Relaxed structures from a DFT study of interstitial W in LiNbO3 (R3c)

They can include metastable forms and reference structures, such as a clean host or a free molecule. Learned potentials proposed many of the starting structures, and made any amorphous part.

A periodic cell (Li16Nb16O48W, charge +2, net moment 2 μB), relaxed in DD-RSH-CAM:
81
Lattice="-5.1376 -8.8986 0 -10.2753 0 0 -5.1376 -2.9662 -9.2559" pbc="T T T"
W -17.826 -7.316 -9.017
Nb -17.956 -10.418 -8.593
Nb -12.816 -10.358 -8.556
Li -10.269 -8.87 -8.574
Nb -15.445 -6.017 -8.644
Nb -10.323 -5.838 -8.595
O -14.431 -10.596 -7.676
O -9.311 -10.447 -7.698
O -17.252 -8.81 -7.702
O -12.11 -8.826 -7.715
O -9.257 -7.289 -7.748
O -14.417 -7.236 -7.686
O -11.873 -6.14 -7.684
O -9.645 -4.398 -7.667
O -14.835 -4.313 -7.634
O -11.824 -2.735 -7.644
O -6.687 -2.713 -7.648
O -6.875 -6.054 -7.541
Li -15.359 -8.891 -6.984
Li -12.903 -4.459 -6.974
Li -7.686 -4.366 -6.97
Li -10.238 -8.928 -6.504
Nb -5.078 -3.045 -6.291
Nb -12.827 -7.407 -6.246
Nb -10.248 -2.937 -6.236
Nb -7.68 -7.358 -6.122
O -15.984 -10.32 -5.351
O -13.841 -8.705 -5.373
O -11.22 -7.648 -5.355
O -13.42 -5.882 -5.399
O -11.245 -4.233 -5.364
O -13.742 -3.174 -5.371
O -10.822 -10.305 -5.307
O -8.695 -8.693 -5.313
O -16.338 -7.592 -5.291
O -8.356 -5.889 -5.264
O -6.13 -4.223 -5.336
O -8.617 -3.18 -5.344
Li -15.358 -5.874 -4.817
Li -17.942 -10.372 -4.715
Li -12.761 -10.36 -4.741
Li -10.297 -5.974 -4.672
Nb -12.773 -4.412 -3.952
Nb -10.277 -8.99 -3.9
Nb -15.341 -8.895 -3.93
Nb -7.715 -4.377 -3.931
O -9.638 -7.369 -3.051
O -11.801 -5.735 -3.093
O -4.157 -4.648 -3.097
O -11.881 -9.106 -3.007
O -6.709 -9.111 -3.047
O -14.716 -7.38 -3.033
O -6.663 -5.72 -3.045
O -9.286 -4.642 -3.023
O -12.188 -2.908 -3.049
O -7.065 -2.904 -3.007
O -9.231 -1.281 -3.009
O -4.104 -1.297 -2.969
Li -12.766 -7.407 -2.4
Li -7.692 -7.406 -2.393
Li -10.267 -2.986 -2.368
Li -5.086 -2.963 -2.394
Nb -5.139 -5.885 -1.809
Nb -10.208 -6.032 -1.702
Nb -7.705 -1.483 -1.616
Nb -2.471 -1.415 -1.647
O -10.912 -4.426 -0.852
O -11.264 -7.228 -0.752
O -11.15 -1.677 -0.758
O -13.417 -8.822 -0.703
O -8.233 -8.819 -0.741
O -6.018 -7.118 -0.691
O -8.625 -6.156 -0.748
O -13.738 -5.989 -0.688
O -5.668 -4.419 -0.737
O -3.444 -2.776 -0.691
O -8.654 -2.736 -0.695
O -6.026 -1.709 -0.721
Li -10.208 -8.859 -0.059
Li -7.704 -4.445 -0.053
Li -10.236 -0.022 -0.008

A periodic cell (Li16Nb16O48W, charge +3, net moment 1 μB), relaxed in DD-RSH-CAM:
81
Lattice="-5.1376 -8.8986 0 -10.2753 0 0 -5.1376 -2.9662 -9.2559" pbc="T T T"
Nb -17.953 -10.319 -8.763
Nb -12.908 -10.489 -8.632
Nb -10.409 -5.801 -8.644
Nb -15.401 -5.927 -8.547
O -12.173 -8.888 -7.801
O -14.507 -10.618 -7.699
O -17.463 -8.859 -7.661
O -11.956 -6.15 -7.712
O -6.815 -6.157 -7.658
O -9.755 -4.376 -7.67
O -6.728 -2.783 -7.685
O -9.45 -10.361 -7.583
O -9.452 -7.272 -7.59
O -14.462 -7.181 -7.615
O -14.831 -4.353 -7.641
O -11.994 -2.655 -7.619
Li -15.412 -8.914 -7.021
Li -7.781 -4.41 -6.993
Li -12.86 -4.481 -6.919
W -10.402 -8.745 -6.723
Li -17.995 -10.326 -6.258
Nb -12.809 -7.507 -6.329
Nb -7.629 -7.304 -6.268
Nb -5.147 -3.014 -6.277
Nb -10.299 -2.939 -6.229
O -16.146 -10.305 -5.392
O -10.97 -10.229 -5.449
O -13.818 -8.733 -5.378
O -8.739 -8.737 -5.421
O -8.333 -5.867 -5.355
O -13.809 -3.041 -5.37
O -16.371 -7.616 -5.344
O -13.388 -5.824 -5.343
O -11.298 -4.202 -5.338
O -6.164 -4.191 -5.314
O -8.699 -3.17 -5.34
O -11.081 -7.607 -5.243
Li -12.867 -10.369 -4.684
Li -10.276 -5.843 -4.655
Li -15.321 -5.929 -4.646
Li -2.566 -1.563 -4.182
Nb -12.877 -4.54 -3.961
Nb -15.437 -8.891 -3.93
Nb -7.726 -4.418 -3.912
Nb -10.26 -8.86 -3.748
O -14.832 -7.378 -3.075
O -4.234 -4.69 -3.083
O -6.755 -9.158 -3.037
O -11.901 -9.085 -2.974
O -11.839 -5.737 -3.02
O -6.741 -5.715 -3.042
O -9.373 -4.674 -3.025
O -12.282 -2.928 -2.98
O -7.134 -2.902 -3.026
O -9.267 -1.289 -3.035
O -4.137 -1.326 -2.989
O -9.601 -7.392 -2.913
Li -12.893 -7.365 -2.508
Li -5.177 -3.01 -2.439
Li -10.356 -2.947 -2.425
Li -7.654 -7.459 -2.346
Nb -5.206 -5.903 -1.637
Nb -10.249 -5.835 -1.609
Nb -2.565 -1.584 -1.56
Nb -7.813 -1.472 -1.626
O -6.19 -7.222 -0.785
O -13.828 -6.128 -0.765
O -5.779 -4.383 -0.756
O -13.543 -8.858 -0.709
O -8.332 -8.872 -0.732
O -11.323 -7.196 -0.709
O -8.701 -6.12 -0.686
O -10.908 -4.382 -0.676
O -8.744 -2.761 -0.683
O -11.23 -1.704 -0.685
O -6.131 -1.679 -0.714
O -3.586 -2.801 -0.624
Li -5.226 -8.882 -0.098
Li -10.284 -8.847 -0.053
Li -7.69 -4.476 -0.059
Li -2.607 -4.447 -0.076

A periodic cell (Li16Nb16O48W, charge +2, net moment 2 μB), relaxed in HSE06:
81
Lattice="-5.1376 -8.8986 0 -10.2753 0 0 -5.1376 -2.9662 -9.2559" pbc="T T T"
W -17.814 -7.303 -8.992
Nb -17.956 -10.417 -8.597
Nb -12.818 -10.355 -8.555
Li -10.266 -8.868 -8.571
Nb -15.47 -6.03 -8.649
Nb -10.316 -5.837 -8.595
O -14.447 -10.58 -7.68
O -9.324 -10.435 -7.695
O -17.23 -8.811 -7.694
O -12.092 -8.82 -7.716
O -14.424 -7.252 -7.691
O -9.263 -7.307 -7.732
O -11.883 -6.125 -7.686
O -9.618 -4.388 -7.67
O -11.833 -2.756 -7.651
O -6.691 -2.728 -7.651
O -14.823 -4.328 -7.649
O -6.879 -6.012 -7.531
Li -15.355 -8.891 -6.971
Li -12.904 -4.461 -6.973
Li -7.693 -4.351 -6.95
Li -10.237 -8.933 -6.5
Nb -12.824 -7.4 -6.251
Nb -5.074 -3.052 -6.298
Nb -10.254 -2.937 -6.238
Nb -7.686 -7.361 -6.122
O -16.006 -10.316 -5.356
O -13.83 -8.724 -5.377
O -13.439 -5.875 -5.402
O -11.239 -4.256 -5.372
O -13.726 -3.161 -5.376
O -10.842 -10.315 -5.313
O -8.69 -8.716 -5.306
O -16.321 -7.58 -5.296
O -11.21 -7.64 -5.35
O -8.378 -5.88 -5.267
O -6.126 -4.238 -5.335
O -8.61 -3.159 -5.345
Li -15.358 -5.874 -4.805
Li -17.943 -10.374 -4.703
Li -12.763 -10.361 -4.729
Li -10.296 -5.975 -4.665
Nb -12.771 -4.414 -3.952
Nb -10.283 -9 -3.9
Nb -15.339 -8.892 -3.939
Nb -7.717 -4.377 -3.935
O -6.721 -9.093 -3.051
O -9.613 -7.373 -3.06
O -11.805 -5.756 -3.094
O -6.671 -5.738 -3.053
O -4.169 -4.629 -3.106
O -12.166 -2.904 -3.053
O -11.899 -9.092 -3.007
O -14.692 -7.374 -3.042
O -9.302 -4.63 -3.023
O -7.048 -2.899 -3.009
O -9.24 -1.298 -3.015
O -4.109 -1.321 -2.967
Li -12.769 -7.403 -2.388
Li -7.687 -7.405 -2.385
Li -10.265 -2.988 -2.362
Li -5.09 -2.964 -2.379
Nb -5.139 -5.887 -1.813
Nb -10.199 -6.042 -1.711
Nb -2.465 -1.408 -1.652
Nb -7.713 -1.489 -1.609
O -10.936 -4.426 -0.863
O -11.256 -7.244 -0.753
O -8.606 -6.137 -0.752
O -11.132 -1.659 -0.764
O -13.441 -8.815 -0.71
O -8.256 -8.811 -0.744
O -6.014 -7.14 -0.697
O -13.717 -5.963 -0.696
O -5.682 -4.413 -0.741
O -8.659 -2.758 -0.692
O -3.43 -2.799 -0.691
O -6.017 -1.692 -0.725
Li -10.209 -8.86 -0.049
Li -7.7 -4.442 -0.044
Li -10.235 -0.021 0.001

A periodic cell (Li16Nb16O48W, charge +6), relaxed in HSE06:
81
Lattice="-5.1376 -8.8986 0 -10.2753 0 0 -5.1376 -2.9662 -9.2559" pbc="T T T"
W -15.405 -3.034 -9.16
Nb -17.799 -10.376 -8.577
Nb -12.96 -10.33 -8.565
Li -10.202 -8.879 -8.621
Nb -15.415 -6.171 -8.543
Nb -10.265 -5.98 -8.517
O -9.392 -10.693 -7.788
O -14.814 -4.373 -7.775
O -6.576 -2.855 -7.771
O -12.067 -8.966 -7.675
O -9.3 -7.38 -7.667
O -11.899 -6.245 -7.666
O -6.753 -6.206 -7.67
O -9.637 -4.464 -7.652
O -11.826 -2.844 -7.677
O -14.464 -10.623 -7.609
O -17.321 -8.915 -7.626
O -14.393 -7.341 -7.619
Li -12.811 -4.511 -7.053
Li -7.687 -4.525 -7.046
Li -15.4 -8.953 -6.818
Li -10.307 -8.93 -6.52
Nb -7.723 -7.503 -6.209
Nb -12.828 -7.44 -6.193
Nb -10.224 -3.023 -6.215
Nb -5.118 -3.015 -6.08
O -13.831 -8.77 -5.371
O -16.367 -7.717 -5.356
O -16.008 -10.412 -5.345
O -10.913 -10.393 -5.274
O -8.729 -8.771 -5.306
O -11.193 -7.703 -5.257
O -13.44 -5.935 -5.344
O -8.337 -5.937 -5.335
O -11.245 -4.357 -5.331
O -6.094 -4.363 -5.323
O -8.609 -3.254 -5.34
O -13.724 -3.195 -5.343
Li -15.372 -6.064 -4.872
Li -17.941 -10.367 -4.734
Li -10.254 -6.01 -4.73
Li -7.752 -1.537 -4.743
Nb -7.725 -4.613 -3.972
Nb -12.67 -4.438 -3.974
Nb -15.398 -8.981 -3.928
Nb -10.348 -8.885 -3.848
O -14.754 -7.411 -3.079
O -4.166 -4.618 -3.079
O -6.748 -9.188 -3.039
O -9.623 -7.419 -2.964
O -11.813 -5.787 -2.997
O -6.705 -5.846 -3.006
O -9.318 -4.742 -3.005
O -12.152 -2.974 -2.982
O -7.043 -3.023 -3.021
O -9.234 -1.369 -3.038
O -4.153 -1.372 -2.983
O -11.909 -9.137 -2.913
Li -12.842 -7.454 -2.412
Li -7.676 -7.504 -2.431
Li -10.234 -3.013 -2.411
Li -5.127 -2.996 -2.316
Nb -4.956 -5.828 -1.923
Nb -10.259 -5.969 -1.657
Nb -7.645 -1.764 -1.74
Nb -2.738 -1.497 -1.716
O -13.733 -8.967 -0.659
O -8.288 -8.895 -0.704
O -5.94 -7.504 -0.656
O -11.295 -7.298 -0.732
O -13.811 -6.227 -0.725
O -8.607 -6.203 -0.693
O -5.702 -4.588 -0.703
O -10.89 -4.428 -0.714
O -8.721 -2.857 -0.714
O -3.534 -2.82 -0.706
O -6.088 -1.818 -0.712
O -11.088 -1.513 -0.679
Li -12.875 -4.464 -0.075
Li -7.603 -4.476 -0.061
Li -5.147 -0.148 -0.049

A periodic cell (Li16Nb16O48W, charge +5, atomic moments summing to 0.9 μB), relaxed in r2SCAN:
81
Lattice="-5.1376 -8.8986 0 -10.2753 0 0 -5.1376 -2.9662 -9.2559" pbc="T T T"
W -15.395 -3.023 -9.157
Nb -17.825 -10.349 -8.574
Nb -12.969 -10.306 -8.592
Li -10.253 -8.907 -8.588
Nb -15.468 -6.139 -8.548
Nb -10.288 -5.973 -8.527
O -9.43 -10.59 -7.789
O -14.792 -4.392 -7.766
O -6.611 -2.877 -7.801
O -12.063 -8.924 -7.661
O -9.347 -7.431 -7.669
O -11.977 -6.203 -7.678
O -6.85 -6.156 -7.676
O -9.61 -4.443 -7.657
O -11.862 -2.886 -7.686
O -14.53 -10.592 -7.633
O -17.268 -8.867 -7.636
O -14.443 -7.388 -7.647
Li -12.854 -4.511 -7.028
Li -7.715 -4.485 -7.027
Li -15.41 -8.943 -6.801
Li -10.334 -8.889 -6.503
Nb -7.744 -7.488 -6.221
Nb -12.86 -7.437 -6.205
Nb -10.272 -3.012 -6.234
Nb -5.15 -2.995 -6.12
O -16.103 -10.386 -5.355
O -13.866 -8.817 -5.382
O -13.538 -5.906 -5.366
O -8.428 -5.905 -5.362
O -11.278 -4.402 -5.36
O -6.123 -4.387 -5.354
O -8.598 -3.199 -5.359
O -13.723 -3.15 -5.364
O -10.986 -10.361 -5.297
O -8.748 -8.808 -5.316
O -16.358 -7.662 -5.346
O -11.199 -7.664 -5.269
Li -15.408 -6.026 -4.806
Li -10.302 -6.009 -4.688
Li -7.775 -1.514 -4.727
Li -7.713 -10.367 -4.645
Nb -7.77 -4.578 -3.994
Nb -12.743 -4.444 -3.982
Nb -15.435 -8.978 -3.929
Nb -10.342 -8.903 -3.834
O -14.729 -7.413 -3.074
O -4.245 -4.617 -3.094
O -6.82 -9.151 -3.035
O -9.588 -7.388 -2.989
O -6.757 -5.885 -3.044
O -11.859 -5.842 -3.021
O -9.401 -4.668 -3.023
O -12.158 -2.959 -3.005
O -7.002 -3.008 -3.041
O -9.271 -1.419 -3.046
O -4.173 -1.415 -3.012
O -11.976 -9.099 -2.924
Li -7.692 -7.495 -2.369
Li -12.868 -7.442 -2.382
Li -10.29 -2.978 -2.348
Li -5.115 -3.005 -2.299
Nb -5.057 -5.86 -1.888
Nb -10.294 -5.95 -1.67
Nb -7.658 -1.744 -1.74
Nb -2.713 -1.505 -1.657
O -13.729 -8.958 -0.663
O -8.399 -8.876 -0.704
O -6.04 -7.436 -0.685
O -11.304 -7.339 -0.748
O -13.813 -6.201 -0.72
O -8.603 -6.131 -0.709
O -5.791 -4.551 -0.694
O -10.997 -4.413 -0.736
O -8.755 -2.889 -0.719
O -3.586 -2.894 -0.72
O -6.071 -1.767 -0.707
O -11.151 -1.56 -0.723
Li -2.639 -4.471 -0.067
Li -7.659 -4.443 -0.01
Li -5.173 -0.117 -0.017

A periodic cell (Li16Nb16O48W, charge +6), relaxed in DD-RSH-CAM:
81
Lattice="-5.1376 -8.8986 0 -10.2753 0 0 -5.1376 -2.9662 -9.2559" pbc="T T T"
W -15.401 -3.038 -9.162
Nb -17.8 -10.374 -8.58
Nb -12.956 -10.333 -8.567
Li -10.196 -8.871 -8.616
Nb -15.413 -6.17 -8.549
Nb -10.269 -5.981 -8.52
O -9.382 -10.712 -7.794
O -14.833 -4.372 -7.777
O -6.563 -2.842 -7.772
O -12.087 -8.968 -7.681
O -9.293 -7.361 -7.671
O -11.886 -6.26 -7.661
O -6.74 -6.223 -7.672
O -11.814 -2.821 -7.681
O -14.438 -10.647 -7.599
O -17.346 -8.923 -7.62
O -14.387 -7.312 -7.612
O -9.661 -4.474 -7.648
Li -12.8 -4.505 -7.06
Li -7.691 -4.538 -7.054
Li -15.395 -8.953 -6.813
Li -10.316 -8.923 -6.509
Nb -7.721 -7.507 -6.211
Nb -12.829 -7.437 -6.193
Nb -10.22 -3.021 -6.216
Nb -5.119 -3.015 -6.082
O -13.84 -8.75 -5.37
O -16.378 -7.732 -5.357
O -15.986 -10.413 -5.345
O -10.892 -10.394 -5.275
O -8.738 -8.751 -5.31
O -11.205 -7.72 -5.256
O -13.422 -5.942 -5.338
O -8.313 -5.943 -5.331
O -11.254 -4.333 -5.326
O -6.099 -4.342 -5.315
O -8.624 -3.272 -5.334
O -13.741 -3.211 -5.336
Li -15.37 -6.067 -4.884
Li -7.757 -1.539 -4.757
Li -17.941 -10.361 -4.747
Li -10.253 -6.01 -4.743
Nb -7.723 -4.62 -3.969
Nb -12.666 -4.432 -3.971
Nb -15.399 -8.982 -3.927
Nb -10.353 -8.885 -3.846
O -14.773 -7.417 -3.074
O -4.151 -4.637 -3.065
O -6.737 -9.198 -3.041
O -9.648 -7.423 -2.961
O -11.803 -5.764 -2.995
O -6.696 -5.83 -3.004
O -9.303 -4.762 -3.002
O -12.167 -2.975 -2.982
O -7.066 -3.024 -3.016
O -9.231 -1.352 -3.039
O -4.143 -1.349 -2.978
O -11.899 -9.15 -2.914
Li -7.681 -7.503 -2.455
Li -12.838 -7.455 -2.43
Li -10.233 -3.015 -2.429
Li -5.125 -2.99 -2.325
Nb -4.952 -5.832 -1.917
Nb -10.257 -5.97 -1.655
Nb -7.652 -1.768 -1.739
Nb -2.735 -1.488 -1.714
O -8.276 -8.897 -0.707
O -11.309 -7.275 -0.731
O -13.822 -6.236 -0.721
O -8.623 -6.225 -0.686
O -5.689 -4.599 -0.696
O -10.867 -4.431 -0.71
O -8.728 -2.845 -0.717
O -3.541 -2.797 -0.707
O -6.103 -1.836 -0.713
O -11.091 -1.505 -0.668
O -13.736 -8.972 -0.648
O -5.938 -7.511 -0.637
Li -7.596 -4.482 -0.067
Li -2.602 -4.45 -0.082
Li -5.155 -0.155 -0.05

A periodic cell (Li16Nb16O48W, charge +5, atomic moments summing to 0.9 μB), relaxed in r2SCAN:
81
Lattice="-5.1376 -8.8986 0 -10.2753 0 0 -5.1376 -2.9662 -9.2559" pbc="T T T"
Li -7.67 -7.396 -9.126
Li -10.322 -2.921 -8.825
Nb -17.969 -10.352 -8.52
Nb -15.367 -5.903 -8.546
Nb -10.231 -5.861 -8.533
Nb -12.822 -10.362 -8.431
O -9.364 -10.538 -7.686
O -17.28 -8.796 -7.693
O -12.109 -8.82 -7.669
O -14.374 -7.269 -7.674
O -9.249 -7.215 -7.663
O -11.942 -6.06 -7.678
O -6.76 -6.075 -7.671
O -14.67 -4.347 -7.669
O -6.706 -2.86 -7.675
O -14.499 -10.519 -7.609
O -9.59 -4.336 -7.625
O -11.811 -2.782 -7.583
Li -10.196 -8.853 -7.126
Li -15.421 -8.826 -7.041
Li -7.72 -4.452 -6.961
Li -12.791 -4.389 -6.997
Nb -12.768 -7.291 -6.313
Nb -5.09 -3.045 -6.289
Nb -7.649 -7.35 -6.242
Nb -10.309 -2.905 -6.152
O -10.97 -10.326 -5.407
O -8.647 -8.751 -5.394
O -13.734 -8.747 -5.357
O -16.254 -7.584 -5.36
O -11.129 -7.521 -5.363
O -8.334 -5.831 -5.35
O -13.509 -5.841 -5.339
O -11.243 -4.317 -5.306
O -6.083 -4.303 -5.317
O -13.716 -3.124 -5.331
O -8.573 -3.094 -5.324
O -16.089 -10.295 -5.232
Li -17.976 -10.347 -4.69
Li -15.411 -5.917 -4.663
Li -10.205 -5.901 -4.683
Li -7.661 -1.48 -4.613
Nb -10.289 -8.991 -4.199
Nb -15.159 -8.809 -4.058
Nb -12.836 -4.424 -3.982
Nb -7.754 -4.311 -3.973
O -12.136 -2.86 -3.056
O -11.796 -9.031 -3.008
O -6.807 -8.844 -2.976
O -9.426 -7.371 -3.004
O -14.719 -7.291 -3.034
O -6.789 -5.873 -3.037
O -11.836 -5.801 -3.024
O -9.351 -4.612 -3.012
O -4.24 -4.586 -3.049
O -6.994 -2.863 -3.027
O -9.213 -1.276 -3.021
O -4.098 -1.25 -3.035
Li -5.145 -2.898 -2.386
Li -12.826 -7.459 -2.326
Li -10.194 -2.883 -2.339
W -7.648 -7.399 -2.216
Li -10.254 -8.916 -1.655
Nb -10.407 -5.854 -1.644
Nb -4.99 -5.784 -1.609
Nb -2.52 -1.629 -1.631
Nb -7.677 -1.448 -1.58
O -8.524 -6.183 -0.854
O -8.384 -8.784 -0.841
O -6.158 -7.242 -0.822
O -13.459 -8.772 -0.736
O -11.139 -7.341 -0.714
O -13.667 -6.05 -0.708
O -10.944 -4.366 -0.684
O -5.801 -4.342 -0.727
O -3.526 -2.861 -0.699
O -8.667 -2.808 -0.724
O -11.139 -1.63 -0.738
O -5.945 -1.538 -0.721
Li -15.368 -8.856 -0.089
Li -7.684 -4.429 -0.09

A periodic cell (Li16Nb16O48W, charge +1, atomic moments summing to 0.9 μB), relaxed in r2SCAN:
81
Lattice="-5.1376 -8.8986 0 -10.2753 0 0 -5.1376 -2.9662 -9.2559" pbc="T T T"
Li -12.841 -7.422 -9.252
Nb -12.746 -10.448 -8.733
Li -7.709 -7.463 -8.702
Nb -17.971 -10.383 -8.513
Nb -15.425 -5.94 -8.535
Nb -10.27 -5.943 -8.488
O -14.479 -10.577 -7.677
O -9.39 -10.559 -7.696
O -12.172 -8.852 -7.671
O -14.448 -7.329 -7.701
O -11.97 -6.128 -7.666
O -14.741 -4.413 -7.675
O -9.542 -4.405 -7.693
O -6.694 -2.873 -7.663
O -11.815 -2.843 -7.666
O -17.298 -8.863 -7.558
O -9.288 -7.306 -7.563
O -6.808 -6.147 -7.598
Li -12.835 -4.447 -7.238
Li -15.391 -8.908 -6.954
Li -10.268 -8.921 -6.97
Li -7.697 -4.475 -6.933
Nb -12.804 -7.544 -6.31
Nb -5.214 -2.957 -6.27
Nb -10.166 -2.846 -6.312
Nb -7.695 -7.424 -6.113
O -13.712 -3.067 -5.467
O -13.587 -5.935 -5.433
O -11.151 -4.36 -5.433
O -16.06 -10.323 -5.326
O -10.967 -10.316 -5.346
O -13.843 -8.804 -5.345
O -8.685 -8.803 -5.281
O -16.285 -7.576 -5.28
O -11.183 -7.611 -5.322
O -8.395 -5.874 -5.3
O -6.127 -4.324 -5.35
O -8.558 -3.146 -5.342
Li -17.931 -10.362 -4.673
Li -5.157 -5.916 -4.655
Li -10.241 -5.953 -4.644
Li -7.711 -1.495 -4.575
Nb -12.8 -4.473 -4.413
Nb -15.368 -8.859 -3.886
Nb -10.28 -8.932 -3.91
Nb -7.73 -4.437 -3.896
O -4.303 -4.443 -3.155
O -12.086 -2.939 -3.089
O -11.934 -9.109 -3.008
O -6.79 -9.071 -3.031
O -9.591 -7.364 -3.026
O -14.667 -7.319 -3.02
O -11.919 -5.851 -3.024
O -6.713 -5.795 -3.037
O -9.406 -4.628 -3.017
O -7.054 -2.893 -3.017
O -4.158 -1.397 -3.011
O -9.268 -1.339 -3.004
Li -7.652 -7.423 -2.359
Li -10.204 -2.938 -2.359
Li -12.82 -7.505 -2.308
Li -5.252 -2.883 -2.302
W -12.947 -4.441 -1.888
Nb -5.074 -5.766 -1.716
Nb -2.505 -1.553 -1.717
Nb -10.266 -6.009 -1.638
Nb -7.709 -1.496 -1.567
O -11.153 -4.396 -0.766
O -8.361 -8.863 -0.728
O -13.511 -8.831 -0.709
O -11.231 -7.322 -0.699
O -6.086 -7.252 -0.69
O -8.623 -6.09 -0.712
O -13.555 -6.021 -0.68
O -5.829 -4.365 -0.706
O -3.546 -3 -0.667
O -8.732 -2.87 -0.726
O -11.176 -1.687 -0.719
O -6.029 -1.68 -0.695
Li -15.379 -8.882 -0.036
Li -5.086 -0.032 0.001
